PbGe3SSe3 (Cm)

This crystal was built from SnGe3SSe3 (Cm; itself made from GeSe by substitution) by replacing Sn by Pb.

How was it computed?
PBEsol: plane-wave DFT (our DFT code), gave the structure
HSE06: hybrid DFT (our DFT code), at the PBEsol geometry
PET-OMat-S: machine-learned potential, relaxed for itself
r2SCAN: meta-GGA DFT (our DFT code), relaxed for itself

Computing times, on virtual CPUs of a shared AMD EPYC server
Method | k-points | One run
PBEsol (our DFT code) | 7×7×4 | 71 s on 1 CPU
r2SCAN (our DFT code) | 7×7×4 | 66 s on 1 CPU
LMBJ (VASP) | 7×7×4 | not given
TPSSh (VASP) | 4×4×2 | not given
HSE06 (our DFT code) | 4×4×2 | 75 s on 1 CPU
PET-OMat-S | n/a | under 1 s on 1 CPU
One run is the wall time to compute the 8-atom cell from scratch, at fixed geometry with those k-points, plus any analysis of its bands, orbitals and charges, which differs between methods.

Spin-orbit coupling is left out of the properties listed below, though the crystal holds Pb. The formation energy's elemental references include the S8 molecule.

Where are the atoms?
Monoclinic, Cm (No. 8), with a = 13.492 Å, b = 3.974 Å, c = 6.936 Å, β = 99.7°
S 2a (0.6295, 0, 0.855)
Ge 2a (0.9974, 0, 0.985), 2a (0.4934, 0, 0.510), 2a (0.2311, 0, 0.745)
Se 2a (0.1225, 0, 0.399), 2a (0.8822, 0, 0.642), 2a (0.3990, 0, 0.127)
Pb 2a (0.7449, 0, 0.237)

Pb has 1 S at 2.84 and 5 Se at 2.93 to 3.10 Å.

What is known of its stability?
The polar vibrations of monochalcogenides of Ge, Sn or Pb are sensitive to the pseudopotential, the basis and, with a narrow gap or none, the k-mesh. Under one functional, two programs can differ on them by tens of cm⁻¹, and even on whether the cell is stable, so a difference between methods needn't come from the functional. At 0 K, PBEsol finds almost no stiffness against one strain, though r2SCAN finds no imaginary vibration at the zone centre.

What does the calculation predict?
Property | PBEsol | HSE06 | PET-OMat-S | r2SCAN
Band gap (eV) | 0.19 | 0.48 | n/a | 0.65
Formation energy (eV/atom) | −0.302 | n/a | −0.287 | −0.276
Volume per atom (Å³) | 22.91 | n/a | 25.12 | 24.85
Bulk modulus (GPa) | n/a | n/a | 31 | 33
Harmonic-mean electron mass (m_e) | n/a | n/a | n/a | 0.229
Shear modulus (GPa) | n/a | n/a | 16 | 19

The PBEsol gap is so narrow that the bands may be crossed or inverted. Local-orbital BLYP in the program SIESTA disagrees on the harmonic-mean electron mass, giving 0.336 m_e.